Relaxed structures: Mn2FeZn

In Mn2FeZn, every Zn atom was replaced by Si, Ge, Sn or Pb. Each began in the structure of Mn2FeZn, and the atoms and the lattice relaxed within its symmetry.

Mn2FeZn (P4/mmm), spin-polarized, relaxed in vdW-DF-cx (VASP):
{"group": "P4/mmm", "cell": {"a": 3.934, "c": 3.017}, "sites": [["Fe", "1a", 0, 0, 0], ["Mn", "2e", 0, 0.5, 0.5], ["Zn", "1c", 0.5, 0.5, 0]]}

Mn2FeZn (P4/mmm), spin-polarized, relaxed in BEEF-vdW (VASP):
{"group": "P4/mmm", "cell": {"a": 4.036, "c": 3.047}, "sites": [["Fe", "1a", 0, 0, 0], ["Mn", "2e", 0, 0.5, 0.5], ["Zn", "1c", 0.5, 0.5, 0]]}

Mn2FeSi (P4/mmm), spin-polarized, relaxed in PBEsol (our DFT code):
{"group": "P4/mmm", "cell": {"a": 3.901, "c": 2.793}, "sites": [["Fe", "1a", 0, 0, 0], ["Mn", "2e", 0, 0.5, 0.5], ["Si", "1c", 0.5, 0.5, 0]]}

Mn2FeSi (P4/mmm), spin-polarized, relaxed in vdW-DF-cx (VASP):
{"group": "P4/mmm", "cell": {"a": 3.911, "c": 2.802}, "sites": [["Fe", "1a", 0, 0, 0], ["Mn", "2e", 0, 0.5, 0.5], ["Si", "1c", 0.5, 0.5, 0]]}

Mn2FeGe (P4/mmm), spin-polarized, relaxed in vdW-DF-cx (VASP):
{"group": "P4/mmm", "cell": {"a": 3.642, "c": 3.557}, "sites": [["Fe", "1a", 0, 0, 0], ["Ge", "1c", 0.5, 0.5, 0], ["Mn", "2e", 0, 0.5, 0.5]]}

Mn2FeSn (P4/mmm), spin-polarized, relaxed in vdW-DF-cx (VASP):
{"group": "P4/mmm", "cell": {"a": 3.782, "c": 3.734}, "sites": [["Fe", "1a", 0, 0, 0], ["Mn", "2e", 0, 0.5, 0.5], ["Sn", "1c", 0.5, 0.5, 0]]}

Mn2FePb (P4/mmm), spin-polarized, relaxed in vdW-DF-cx (VASP):
{"group": "P4/mmm", "cell": {"a": 3.986, "c": 3.689}, "sites": [["Fe", "1a", 0, 0, 0], ["Mn", "2e", 0, 0.5, 0.5], ["Pb", "1c", 0.5, 0.5, 0]]}

Mn2FePb (P4/mmm), spin-polarized, relaxed in BEEF-vdW (VASP):
{"group": "P4/mmm", "cell": {"a": 4.083, "c": 3.77}, "sites": [["Fe", "1a", 0, 0, 0], ["Mn", "2e", 0, 0.5, 0.5], ["Pb", "1c", 0.5, 0.5, 0]]}

Mn2FePb (P4/mmm), spin-polarized, relaxed in r2SCAN (GPAW) (doubtful):
{"group": "P4/mmm", "cell": {"a": 4.09, "c": 4.026}, "sites": [["Fe", "1a", 0, 0, 0], ["Mn", "2e", 0, 0.5, 0.5], ["Pb", "1c", 0.5, 0.5, 0]]}

Mn2FePb (P4/mmm), spin-polarized, relaxed in HSE06 (our DFT code) (doubtful):
{"group": "P4/mmm", "cell": {"a": 4.234, "c": 4.09}, "sites": [["Fe", "1a", 0, 0, 0], ["Mn", "2e", 0, 0.5, 0.5], ["Pb", "1c", 0.5, 0.5, 0]]}

Mn2FeSi (P4/mmm), held on the lattice of Mn2FeZn, spin-polarized, relaxed in PBEsol (our DFT code):
{"group": "P4/mmm", "cell": {"a": 3.929, "c": 3.002}, "sites": [["Fe", "1a", 0, 0, 0], ["Mn", "2e", 0, 0.5, 0.5], ["Si", "1c", 0.5, 0.5, 0]]}

Mn2FeSi (P4/mmm), held on the lattice of Mn2FeZn, spin-polarized, relaxed in vdW-DF-cx (VASP):
{"group": "P4/mmm", "cell": {"a": 3.934, "c": 3.017}, "sites": [["Fe", "1a", 0, 0, 0], ["Mn", "2e", 0, 0.5, 0.5], ["Si", "1c", 0.5, 0.5, 0]]}

Mn2FeSi (P4/mmm), held on the lattice of Mn2FeZn, spin-polarized, relaxed in HSE06 (our DFT code) (doubtful):
{"group": "P4/mmm", "cell": {"a": 4.084, "c": 3.575}, "sites": [["Fe", "1a", 0, 0, 0], ["Mn", "2e", 0, 0.5, 0.5], ["Si", "1c", 0.5, 0.5, 0]]}
